Hexagonal Zr6PdTe2 from first principles

The starting structure is a calculated one from the Alexandria database (agm002247220).

Structure relaxed by r2SCAN in our DFT code. Also run on that structure: the hybrid HSE06 (our DFT code). Relaxed separately: PBEsol (our DFT code) and the machine-learned potential PET-MAD-S 1.6.

Computing times, on virtual CPUs of a shared AMD EPYC server
Method | k-points | One run
r2SCAN (our DFT code) | 5×5×8 | 57 s on 1 CPU
r2SCAN (VASP) | 5×5×8 | not given
PBEsol (our DFT code) | 5×5×8 | 31 s on 1 CPU
r2SCAN+SOC (our DFT code) | 5×5×8 | 79 s on 2 CPUs
HSE06 (our DFT code) | 5×5×8 | 72 s on 6 CPUs
HISS (our DFT code) | 5×5×8 | 76 s on 6 CPUs
PET-MAD-S 1.6 | n/a | under 1 s on 1 CPU
One run is the wall time to compute the 9-atom cell from scratch, at fixed geometry with those k-points, plus any analysis of its bands, orbitals and charges, which differs between methods.

HSE06 tends to make a metal's bands too wide and its moments too large, so a GGA is often nearer to measurement. The density of states is a broadened average over interpolated bands, and can be 20% or more from the value at the Fermi level itself.

Property | r2SCAN | HSE06 | PBEsol | PET-MAD-S 1.6
Formation energy (eV/atom) | −0.690 | n/a | −0.671 | −0.682
Volume per atom (Å³) | 21.89 | n/a | 21.19 | 21.85
Bulk modulus (GPa) | n/a | n/a | 126 | 118
Density of states at E_F (states/eV per atom) | 0.51 | 0.40 | 0.58 | n/a
Shear modulus (GPa) | n/a | n/a | 58 | 54
Debye temperature from elasticity (K) | n/a | n/a | 326 | 316
Highest phonon at Γ (cm⁻¹) | n/a | n/a | 219 | 217

It has no band gap in r2SCAN, and the states at the Fermi level are mainly Zr d. It has none in HSE06 or HISS either.

At 0 K, PBEsol finds no imaginary vibration at the zone centre.

{"space_group": "P-62m (No. 189)", "abc_angstrom": [7.774, 7.774, 3.765], "angles": [90, 90, 120], "sites": [["Zr", "3f", 0, 0.4111, 0], ["Zr", "3g", 0, 0.7519, 0.5], ["Pd", "1a", 0, 0, 0], ["Te", "2d", 0.3333, 0.6667, 0.5]]}